Relaxed structures: BeHgS2

A uniaxial stress strained BeHgS2 along [0001]. Positive strain is tensile. Indices refer to the conventional cell of the ordered crystal (R3m). The atoms and the rest of the lattice relaxed, so that the only stress is the imposed one.

BeHgS2 (R3m), relaxed in LAK (VASP):
{"group": "R3m", "cell": {"a": 3.803, "c": 19.595}, "sites": [["Be", "3a", 0, 0, 0.9985], ["Hg", "3a", 0, 0, 0.4924], ["S", "3a", 0, 0, 0.3647], ["S", "3a", 0, 0, 0.8944]]}

BeHgS2 (R3m), +1.2% uniaxial strain along [0001], relaxed in PBEsol (Quantum ESPRESSO):
{"group": "R3m", "cell": {"a": 3.709, "c": 19.405}, "sites": [["Be", "3a", 0, 0, 0.0006], ["Hg", "3a", 0, 0, 0.5082], ["S", "3a", 0, 0, 0.1062], ["S", "3a", 0, 0, 0.635]]}

BeHgS2 (R3m), +1.2% uniaxial strain along [0001], relaxed in LAK (VASP):
{"group": "R3m", "cell": {"a": 3.788, "c": 19.832}, "sites": [["Be", "3a", 0, 0, 0.9982], ["Hg", "3a", 0, 0, 0.4919], ["S", "3a", 0, 0, 0.3651], ["S", "3a", 0, 0, 0.8949]]}

BeHgS2 (R3m), +2.4% uniaxial strain along [0001], relaxed in PBEsol (Quantum ESPRESSO):
{"group": "R3m", "cell": {"a": 3.693, "c": 19.635}, "sites": [["Be", "3a", 0, 0, 0.999], ["Hg", "3a", 0, 0, 0.4913], ["S", "3a", 0, 0, 0.3655], ["S", "3a", 0, 0, 0.8942]]}

BeHgS2 (R3m), +2.4% uniaxial strain along [0001], relaxed in LAK (VASP):
{"group": "R3m", "cell": {"a": 3.774, "c": 20.067}, "sites": [["Be", "3a", 0, 0, 0.9979], ["Hg", "3a", 0, 0, 0.4915], ["S", "3a", 0, 0, 0.3654], ["S", "3a", 0, 0, 0.8952]]}

BeHgS2 (R3m), +3.6% uniaxial strain along [0001], relaxed in PBEsol (Quantum ESPRESSO):
{"group": "R3m", "cell": {"a": 3.678, "c": 19.865}, "sites": [["Be", "3a", 0, 0, 0.0013], ["Hg", "3a", 0, 0, 0.5091], ["S", "3a", 0, 0, 0.1055], ["S", "3a", 0, 0, 0.6341]]}

BeHgS2 (R3m), +3.6% uniaxial strain along [0001], relaxed in LAK (VASP):
{"group": "R3m", "cell": {"a": 3.76, "c": 20.302}, "sites": [["Be", "3a", 0, 0, 0.9977], ["Hg", "3a", 0, 0, 0.4911], ["S", "3a", 0, 0, 0.3657], ["S", "3a", 0, 0, 0.8955]]}

BeHgS2 (R3m), +3.6% uniaxial strain along [0001], other dimensions held, relaxed in PBEsol (Quantum ESPRESSO):
{"group": "R3m", "cell": {"a": 3.725, "c": 19.865}, "sites": [["Be", "3a", 0, 0, 0.9986], ["Hg", "3a", 0, 0, 0.4917], ["S", "3a", 0, 0, 0.3658], ["S", "3a", 0, 0, 0.8939]]}

BeHgS2 (R3m), +3.6% uniaxial strain along [0001], other dimensions held, relaxed in LAK (VASP):
{"group": "R3m", "cell": {"a": 3.803, "c": 20.302}, "sites": [["Be", "3a", 0, 0, 0.9975], ["Hg", "3a", 0, 0, 0.4918], ["S", "3a", 0, 0, 0.3656], ["S", "3a", 0, 0, 0.8951]]}
